Monoclinic In2Ga2S3Se from first principles

The starting structure is that of GaS (R-3m), with 1/4 of the S replaced by Se and 1/2 of the Ga replaced by In in one ordered arrangement.

Method
r2SCAN+D3(BJ): meta-GGA DFT (VASP), gave the structure
HSE06@PBE: hybrid DFT (GPAW), at the r2SCAN+D3(BJ) geometry
rev-vdW-DF2: plane-wave DFT (Quantum ESPRESSO), relaxed for itself

Computing times, on virtual CPUs of a shared Intel Xeon server
Method | k-points | One run
r2SCAN+D3(BJ) (VASP) | 6×4×6 | not given
r2SCAN+D3(BJ) (GPAW) | 6×4×6 | 4.7 min on 8 CPUs
rev-vdW-DF2 (Quantum ESPRESSO) | 6×4×6 | not given
SCAN (GPAW) | 6×4×6 | 5 min on 8 CPUs
HSE06@PBE (GPAW) | 4×2×4 | 3.7 min on 2 CPUs
One run is the wall time to compute the 8-atom cell from scratch, at fixed geometry with those k-points, plus any analysis of its bands, orbitals and charges, which differs between methods.

The formation energy's elemental references include the S8 molecule.

Structure
The crystal is monoclinic, Cm (No. 8), with a = 16.259 Å, b = 3.758 Å, c = 6.525 Å, β = 97.6°. Its sites are S 2a (0.3505, 0, 0.108), 2a (0.8473, 0, 0.627), 2a (0.6502, 0, 0.873); Ga 2a (0.9105, 0, 0.967), 2a (0.5871, 0, 0.536); Se 2a (0.1571, 0, 0.392); In 2a (0.4246, 0, 0.478), 2a (0.0726, 0, 0.018).

Properties
Property | Method and value
Band gap (eV) | r2SCAN+D3(BJ) gives 1.42, HSE06@PBE gives 1.74, rev-vdW-DF2 gives 0.73
Formation energy (eV/atom) | r2SCAN+D3(BJ) gives −0.735, rev-vdW-DF2 gives −0.613
Volume per atom (Å³) | r2SCAN+D3(BJ) gives 24.70, rev-vdW-DF2 gives 25.08
Harmonic-mean electron mass (m_e) | r2SCAN+D3(BJ) gives 0.194
Harmonic-mean hole mass (m_e) | r2SCAN+D3(BJ) gives 0.37

In r2SCAN+D3(BJ) the gap is direct.

Stability
At 0 K, the machine-learned potential SevenNet-0+D3(BJ) finds no imaginary vibration in a supercell of 32 atoms.